Relaxed structures: B4P2AsSb

Hydrostatic pressure was applied to B4P2AsSb. The atoms and the lattice relaxed at each pressure.

B4P2AsSb (Pmm2), at 5 GPa, relaxed in r2SCAN (VASP):
{"group": "Pmm2", "cell": {"a": 3.331, "b": 6.672, "c": 4.742}, "sites": [["As", "1d", 0.5, 0.5, 0.7469], ["B", "1a", 0, 0, 0.0469], ["B", "1b", 0, 0.5, 0.0031], ["B", "2h", 0.5, 0.2655, 0.4759], ["P", "2g", 0, 0.2574, 0.2498], ["Sb", "1c", 0.5, 0, 0.7516]]}

B4P2AsSb (Pmm2), at 5 GPa, relaxed in PBEsol (VASP):
{"group": "Pmm2", "cell": {"a": 3.321, "b": 6.653, "c": 4.726}, "sites": [["As", "1d", 0.5, 0.5, 0.7474], ["B", "1a", 0, 0, 0.0478], ["B", "1b", 0, 0.5, 0.0036], ["B", "2h", 0.5, 0.2656, 0.4752], ["P", "2g", 0, 0.2576, 0.2498], ["Sb", "1c", 0.5, 0, 0.7511]]}

B4P2AsSb (Pmm2), at 10 GPa, relaxed in r2SCAN (VASP):
{"group": "Pmm2", "cell": {"a": 3.298, "b": 6.608, "c": 4.696}, "sites": [["As", "1d", 0.5, 0.5, 0.7472], ["B", "1a", 0, 0, 0.0478], ["B", "1b", 0, 0.5, 0.0033], ["B", "2h", 0.5, 0.2657, 0.4755], ["P", "2g", 0, 0.2576, 0.2498], ["Sb", "1c", 0.5, 0, 0.7513]]}

B4P2AsSb (Pmm2), at 10 GPa, relaxed in PBEsol (VASP):
{"group": "Pmm2", "cell": {"a": 3.289, "b": 6.59, "c": 4.68}, "sites": [["As", "1d", 0.5, 0.5, 0.7478], ["B", "1a", 0, 0, 0.0487], ["B", "1b", 0, 0.5, 0.0037], ["B", "2h", 0.5, 0.2659, 0.4747], ["P", "2g", 0, 0.2578, 0.2498], ["Sb", "1c", 0.5, 0, 0.7507]]}

B4P2AsSb (Pmm2), at 15 GPa, relaxed in r2SCAN (VASP):
{"group": "Pmm2", "cell": {"a": 3.269, "b": 6.551, "c": 4.655}, "sites": [["As", "1d", 0.5, 0.5, 0.7476], ["B", "1a", 0, 0, 0.0485], ["B", "1b", 0, 0.5, 0.0034], ["B", "2h", 0.5, 0.2659, 0.475], ["P", "2g", 0, 0.2577, 0.2498], ["Sb", "1c", 0.5, 0, 0.7509]]}

B4P2AsSb (Pmm2), at 15 GPa, relaxed in PBEsol (VASP):
{"group": "Pmm2", "cell": {"a": 3.26, "b": 6.533, "c": 4.639}, "sites": [["As", "1d", 0.5, 0.5, 0.7482], ["B", "1a", 0, 0, 0.0495], ["B", "1b", 0, 0.5, 0.0038], ["B", "2h", 0.5, 0.2661, 0.4743], ["P", "2g", 0, 0.258, 0.2497], ["Sb", "1c", 0.5, 0, 0.7503]]}

B4P2AsSb (Pmm2), at 20 GPa, relaxed in r2SCAN (VASP):
{"group": "Pmm2", "cell": {"a": 3.242, "b": 6.5, "c": 4.618}, "sites": [["As", "1d", 0.5, 0.5, 0.7479], ["B", "1a", 0, 0, 0.0492], ["B", "1b", 0, 0.5, 0.0035], ["B", "2h", 0.5, 0.2661, 0.4747], ["P", "2g", 0, 0.2578, 0.2497], ["Sb", "1c", 0.5, 0, 0.7506]]}

B4P2AsSb (Pmm2), at 20 GPa, relaxed in PBEsol (VASP):
{"group": "Pmm2", "cell": {"a": 3.234, "b": 6.482, "c": 4.602}, "sites": [["As", "1d", 0.5, 0.5, 0.7485], ["B", "1a", 0, 0, 0.0502], ["B", "1b", 0, 0.5, 0.0039], ["B", "2h", 0.5, 0.2663, 0.474], ["P", "2g", 0, 0.2581, 0.2497], ["Sb", "1c", 0.5, 0, 0.75]]}
